Relaxed structures: FeCoNi3

Films of FeCoNi3 with (100) faces were cut to different thicknesses. Each has the bulk's composition, and bare surfaces. The in-plane lattice was held at the bulk's, and all atoms relaxed.

The (100) surface of FeCoNi3 (I4mm), 3.7 Å film, spin-polarized, relaxed in r2SCAN:
15
Lattice="17.8173 0 0 0 2.4653 0 0 0 15.4507" pbc="T T F"
Ni 1.845 1.233 6.572
Ni 5.328 1.233 6.582
Fe 8.892 1.233 6.586
Ni 12.456 1.233 6.588
Co 16.029 1.233 6.633
Fe 0.073 0 7.725
Ni 3.574 0 7.725
Co 7.058 0 7.725
Ni 10.688 0 7.725
Ni 14.227 0 7.725
Co 16.029 1.233 8.817
Ni 1.845 1.233 8.879
Ni 5.328 1.233 8.869
Fe 8.892 1.233 8.865
Ni 12.456 1.233 8.862

The (100) surface of FeCoNi3 (I4mm), 3.7 Å film, spin-polarized, relaxed in PBEsol:
15
Lattice="17.5483 0 0 0 2.4507 0 0 0 15.4507" pbc="T T F"
Ni 1.783 1.225 6.571
Ni 5.25 1.225 6.578
Fe 8.734 1.225 6.589
Ni 12.289 1.225 6.591
Co 15.816 1.225 6.614
Fe 0.042 0 7.725
Ni 3.51 0 7.725
Co 6.969 0 7.725
Ni 10.513 0 7.725
Ni 14.06 0 7.725
Co 15.816 1.225 8.837
Ni 1.783 1.225 8.88
Ni 5.25 1.225 8.872
Fe 8.734 1.225 8.862
Ni 12.289 1.225 8.86

The (100) surface of FeCoNi3 (I4mm), 4.9 Å film, spin-polarized, relaxed in r2SCAN (doubtful: the cells may differ in a second way, such as a distortion that only some of them made, so their differences needn't come from the stated change):
20
Lattice="17.8173 0 0 0 2.4653 0 0 0 16.676" pbc="T T F"
Ni 1.942 1.233 6.376
Co 15.895 1.233 6.496
Ni 5.481 1.233 6.628
Ni 12.289 1.233 6.674
Fe 8.942 1.233 6.828
Fe 0.058 0 7.345
Ni 3.647 0 7.552
Ni 14.144 0 7.57
Co 7.092 0 7.884
Ni 10.688 0 7.945
Ni 1.78 1.233 8.731
Co 16.001 1.233 8.792
Ni 5.236 1.233 9.106
Ni 12.555 1.233 9.124
Fe 8.967 1.233 9.331
Fe 0.033 0 9.848
Ni 3.38 0 10.002
Ni 14.389 0 10.048
Co 6.986 0 10.18
Ni 10.85 0 10.3

The (100) surface of FeCoNi3 (I4mm), 4.9 Å film, spin-polarized, relaxed in PBEsol (doubtful: the cells may differ in a second way, such as a distortion that only some of them made, so their differences needn't come from the stated change):
20
Lattice="17.5483 0 0 0 2.4507 0 0 0 16.676" pbc="T T F"
Co 15.757 1.225 6.42
Ni 1.943 1.225 6.491
Ni 12.107 1.225 6.58
Ni 5.39 1.225 6.755
Fe 8.673 1.225 6.796
Fe 0.073 0 7.369
Ni 13.974 0 7.44
Ni 3.593 0 7.723
Ni 10.461 0 7.811
Co 6.997 0 7.977
Co 15.771 1.225 8.699
Ni 1.687 1.225 8.865
Ni 12.367 1.225 8.953
Ni 5.2 1.225 9.236
Fe 8.847 1.225 9.307
Ni 14.164 0 9.921
Fe 17.447 0 9.88
Ni 3.333 0 10.096
Ni 10.717 0 10.185
Co 6.983 0 10.256

The (100) surface of FeCoNi3 (I4mm), 6.1 Å film, spin-polarized, relaxed in r2SCAN:
25
Lattice="17.8173 0 0 0 2.4653 0 0 0 17.9013" pbc="T T F"
Ni 1.868 1.233 6.563
Ni 5.303 1.233 6.588
Fe 8.929 1.233 6.564
Ni 12.473 1.233 6.581
Co 15.978 1.233 6.637
Fe 0.065 0 7.618
Ni 3.574 0 7.695
Co 7.063 0 7.678
Ni 10.712 0 7.675
Ni 14.216 0 7.69
Ni 1.807 1.233 8.951
Ni 5.353 1.233 8.951
Fe 8.926 1.233 8.951
Ni 12.446 1.233 8.951
Co 16.002 1.233 8.951
Ni 3.574 0 10.206
Co 7.063 0 10.223
Ni 10.712 0 10.226
Ni 14.216 0 10.212
Fe 0.065 0 10.283
Ni 1.868 1.233 11.339
Ni 5.303 1.233 11.313
Fe 8.929 1.233 11.337
Ni 12.473 1.233 11.32
Co 15.978 1.233 11.264

The (100) surface of FeCoNi3 (I4mm), 6.1 Å film, spin-polarized, relaxed in PBEsol:
25
Lattice="17.5483 0 0 0 2.4507 0 0 0 17.9013" pbc="T T F"
Ni 1.785 1.225 6.578
Ni 5.258 1.225 6.594
Fe 8.751 1.225 6.581
Ni 12.299 1.225 6.6
Co 15.791 1.225 6.616
Fe 0.028 0 7.648
Ni 3.512 0 7.687
Co 6.984 0 7.699
Ni 10.527 0 7.662
Ni 14.05 0 7.684
Ni 1.757 1.225 8.951
Ni 5.251 1.225 8.951
Fe 8.79 1.225 8.951
Ni 12.276 1.225 8.951
Co 15.761 1.225 8.951
Ni 3.512 0 10.215
Co 6.984 0 10.202
Ni 10.527 0 10.239
Ni 14.05 0 10.218
Fe 0.028 0 10.254
Ni 1.785 1.225 11.323
Ni 5.258 1.225 11.308
Fe 8.751 1.225 11.32
Ni 12.299 1.225 11.301
Co 15.791 1.225 11.285

The (100) surface of FeCoNi3 (I4mm), 7.4 Å film, spin-polarized, relaxed in r2SCAN:
30
Lattice="17.8173 0 0 0 2.4653 0 0 0 19.1267" pbc="T T F"
Ni 1.862 1.233 6.555
Ni 5.314 1.233 6.61
Fe 8.911 1.233 6.605
Ni 12.475 1.233 6.568
Co 16.023 1.233 6.647
Fe 0.07 0 7.632
Ni 3.556 0 7.697
Co 7.059 0 7.699
Ni 10.723 0 7.686
Ni 14.234 0 7.691
Ni 1.816 1.233 8.946
Ni 12.469 1.233 8.925
Ni 5.312 1.233 8.961
Fe 8.935 1.233 8.965
Co 15.963 1.233 8.957
Fe 0.026 0 10.161
Ni 3.56 0 10.202
Co 7.054 0 10.169
Ni 10.724 0 10.18
Ni 14.221 0 10.166
Ni 1.814 1.233 11.44
Ni 5.325 1.233 11.436
Ni 12.464 1.233 11.43
Co 15.968 1.233 11.427
Fe 8.978 1.233 11.495
Fe 0.002 0 12.521
Co 7.115 0 12.479
Ni 14.222 0 12.517
Ni 3.567 0 12.558
Ni 10.771 0 12.571

The (100) surface of FeCoNi3 (I4mm), 7.4 Å film, spin-polarized, relaxed in PBEsol:
30
Lattice="17.5483 0 0 0 2.4507 0 0 0 19.1267" pbc="T T F"
Ni 1.807 1.225 6.578
Ni 5.261 1.225 6.602
Fe 8.743 1.225 6.625
Ni 12.276 1.225 6.599
Co 15.792 1.225 6.623
Fe 0.038 0 7.647
Ni 3.528 0 7.711
Co 6.976 0 7.703
Ni 10.525 0 7.708
Ni 14.036 0 7.683
Ni 1.767 1.225 8.947
Co 15.754 1.225 8.936
Ni 5.27 1.225 8.976
Fe 8.777 1.225 8.988
Ni 12.287 1.225 8.952
Fe 0.003 0 10.138
Ni 3.512 0 10.174
Co 6.98 0 10.19
Ni 10.542 0 10.18
Ni 14.044 0 10.151
Ni 1.751 1.225 11.419
Ni 5.262 1.225 11.444
Ni 12.302 1.225 11.415
Co 15.75 1.225 11.423
Fe 8.812 1.225 11.48
Ni 3.502 0 12.528
Co 7.018 0 12.504
Ni 10.581 0 12.548
Ni 14.035 0 12.525
Fe 17.518 0 12.502
